Relaxed structures: VPtSSe3

In VPtSSe3, every V atom was replaced by Ti or Nb. Each began in the structure of VPtSSe3, and the atoms and the lattice relaxed within its symmetry.

NbPtSSe3 (P3m1), held on the lattice of VPtSSe3, relaxed in PBE+D3(BJ) (GPAW):
{"group": "P3m1", "cell": {"a": 3.583, "c": 10.47}, "sites": [["Nb", "1a", 0, 0, 0.0091], ["Pt", "1a", 0, 0, 0.4974], ["S", "1b", "1/3", "2/3", 0.1438], ["Se", "1b", "1/3", "2/3", 0.6281], ["Se", "1c", "2/3", "1/3", 0.3664], ["Se", "1c", "2/3", "1/3", 0.8552]]}
